Relaxed structures: Ga4AlP4As

One point defect at a time was put into Ga4AlP4As: Li interstitial; F interstitial. The perfect cell has 30 atoms. Its lattice was held, and the atoms relaxed.

Ga4AlP4As (I-4), relaxed in r2SCAN (VASP):
{"group": "I-4", "cell": {"a": 8.693, "c": 5.497}, "sites": [["Al", "2d", 0, 0.5, 0.75], ["As", "2a", 0, 0, 0], ["Ga", "8g", 0.1024, 0.2041, 0.2579], ["P", "8g", 0.1, 0.6982, 0.4996]]}

Ga4AlP4As (I-4), relaxed in PBEsol (VASP):
{"group": "I-4", "cell": {"a": 8.677, "c": 5.488}, "sites": [["Al", "2d", 0, 0.5, 0.75], ["As", "2a", 0, 0, 0], ["Ga", "8g", 0.1025, 0.2042, 0.2584], ["P", "8g", 0.1003, 0.6984, 0.499]]}

A neutral Li interstitial in Ga4AlP4As (I-4), 30-atom cell, relaxed in r2SCAN (VASP):
31
Lattice="0 8.6929 0 8.6929 0 0 -4.3465 4.3465 -8.2455" pbc="T T T"
As 4.373 4.358 -8.181
P 0.9 6.062 -8.195
P -2.612 7.817 -8.194
P 2.652 9.539 -8.185
P -0.846 11.321 -8.199
Ga -0.868 6.912 -6.904
Ga 0.943 10.52 -6.905
Ga 2.586 5.239 -6.771
Al 4.376 8.686 -6.812
Ga -2.559 12.113 -6.792
P -1.702 5.189 -5.453
P 3.498 6.968 -5.451
As 0.043 8.735 -5.478
P 1.758 3.475 -5.448
P 5.232 10.408 -5.442
Ga 3.475 2.559 -4.117
Al 0.039 4.288 -4.069
Ga 5.208 6.095 -4.111
Li -0.854 6.959 -4.06
Ga 1.837 7.811 -4.024
Ga -1.768 9.621 -4.024
P -0.846 2.615 -2.678
As 4.364 4.324 -2.689
P 0.906 6.046 -2.685
P 6.075 7.821 -2.68
P 2.649 9.564 -2.695
Ga 0.92 1.771 -1.367
Ga 6.147 3.449 -1.275
Ga 2.615 5.218 -1.252
Ga 7.829 6.907 -1.299
Al 4.352 8.707 -1.311

A neutral Li interstitial in Ga4AlP4As (I-4), 30-atom cell, relaxed in PBEsol (VASP):
31
Lattice="0 8.677 0 8.677 0 0 -4.3385 4.3385 -8.2327" pbc="T T T"
As 4.365 4.351 -8.169
P 0.901 6.054 -8.177
P -2.605 7.799 -8.186
P 2.646 9.523 -8.177
P -0.848 11.297 -8.183
Ga -0.867 6.899 -6.892
Ga 0.946 10.506 -6.9
Ga 2.581 5.231 -6.758
Al 4.369 8.67 -6.801
Ga -2.556 12.086 -6.779
P -1.705 5.179 -5.452
As 0.046 8.726 -5.475
P 1.758 3.468 -5.442
P 3.489 6.953 -5.44
P 5.224 10.39 -5.428
Ga 3.468 2.553 -4.112
Al 0.036 4.281 -4.063
Ga 5.201 6.087 -4.105
Li -0.852 6.948 -4.052
Ga 1.831 7.793 -4.018
Ga -1.764 9.601 -4.015
P -0.848 2.606 -2.669
As 4.358 4.315 -2.685
P 0.91 6.035 -2.675
P 6.062 7.807 -2.674
P 2.64 9.549 -2.697
Ga 0.919 1.769 -1.368
Ga 6.137 3.44 -1.27
Ga 7.815 6.894 -1.302
Al 4.338 8.694 -1.306
Ga 2.612 5.207 -1.247

A neutral F interstitial in Ga4AlP4As (I-4), 30-atom cell, relaxed in r2SCAN (VASP):
{"group": "I-4", "cell": {"a": 8.693, "c": 16.491}, "sites": [["Al", "2b", 0, 0, 0.5], ["Al", "4e", 0, 0, 0.1666], ["As", "2c", 0, 0.5, 0.25], ["As", "4f", 0, 0.5, 0.578], ["F", "2d", 0, 0.5, 0.75], ["Ga", "8g", 0.0965, 0.3042, 0.673], ["Ga", "8g", 0.0986, 0.2963, 0.3371], ["Ga", "8g", 0.1042, 0.2951, 0.0053], ["P", "8g", 0.1018, 0.8024, 0.0833], ["P", "8g", 0.1035, 0.8048, 0.4154], ["P", "8g", 0.1046, 0.8084, 0.7498]]}

A neutral F interstitial in Ga4AlP4As (I-4), 30-atom cell, relaxed in PBEsol (VASP):
{"group": "I-4", "cell": {"a": 8.677, "c": 16.465}, "sites": [["Al", "2b", 0, 0, 0.5], ["Al", "4e", 0, 0, 0.1666], ["As", "2c", 0, 0.5, 0.25], ["As", "4f", 0, 0.5, 0.5782], ["F", "2d", 0, 0.5, 0.75], ["Ga", "8g", 0.0968, 0.3035, 0.6729], ["Ga", "8g", 0.0988, 0.2963, 0.3374], ["Ga", "8g", 0.1043, 0.2951, 0.0055], ["P", "8g", 0.1021, 0.8022, 0.0831], ["P", "8g", 0.1038, 0.8047, 0.4151], ["P", "8g", 0.105, 0.8079, 0.7496]]}
